Ga4PN2Sb (P-4m2)

This crystal was modelled from In4PAs2Sb (P-4m2; itself made from In2PAs by substitution) by replacing As by N, then replacing In by Ga.

Structure relaxed by r2SCAN in our DFT code. Relaxed separately: the hybrid HSE06 (our DFT code), PBEsol (our DFT code) and the machine-learned potential MACE-MPA-0.

Computing times, on virtual CPUs of a shared AMD EPYC server
Method | k-points | One run
r2SCAN (our DFT code) | 12×12×4 | 85 s on 1 CPU
r2SCAN (VASP) | 12×12×4 | not given
PBEsol (our DFT code) | 12×12×4 | 69 s on 1 CPU
r2SCAN+SOC (our DFT code) | 12×12×4 | 83 s on 2 CPUs
r2SCAN-L (VASP) | 12×12×4 | not given
HSE06 (our DFT code) | 10×10×3 | 47 s on 6 CPUs
HSE12 (our DFT code) | 10×10×3 | 56 s on 6 CPUs
MACE-MPA-0 | n/a | under 1 s on 1 CPU
One run is the wall time to compute the 8-atom cell from scratch, at fixed geometry with those k-points, plus any analysis of its bands, orbitals and charges, which differs between methods.

The formation energy's elemental references include orthorhombic P. HSE06 tends to make a metal's bands too wide and its moments too large, so a GGA is often nearer to measurement. The density of states is a broadened average over interpolated bands, and can be 20% or more from the value at the Fermi level itself.

data_Ga4PN2Sb
_symmetry_space_group_name_H-M 'P-4m2'
_symmetry_Int_Tables_number 115
_cell_length_a 3.573
_cell_length_b 3.573
_cell_length_c 10.735
_cell_angle_alpha 90
_cell_angle_beta 90
_cell_angle_gamma 90
loop_
_atom_site_label
_atom_site_fract_x
_atom_site_fract_y
_atom_site_fract_z
P1 0 0 0
N1 0.5 0.5 0.2307
Ga1 0.5 0 0.3195
Ga2 0 0.5 0.1345
Sb1 0 0 0.5

Property | r2SCAN | HSE06 | PBEsol | MACE-MPA-0
Formation energy (eV/atom) | −0.100 | −0.041 | −0.070 | −0.129
Volume per atom (Å³) | 17.13 | 17.07 | 17.09 | 17.58
Bulk modulus (GPa) | n/a | n/a | 93 | 68
Density of states at E_F (states/eV per atom) | 0.24 | 0.18 | 0.25 | n/a
Highest phonon at Γ (cm⁻¹) | 516 | 527 | 508 | 368

It has no band gap in r2SCAN. It has none in HSE06 or HSE12 either.

At 0 K, r2SCAN finds no imaginary vibration at the zone centre.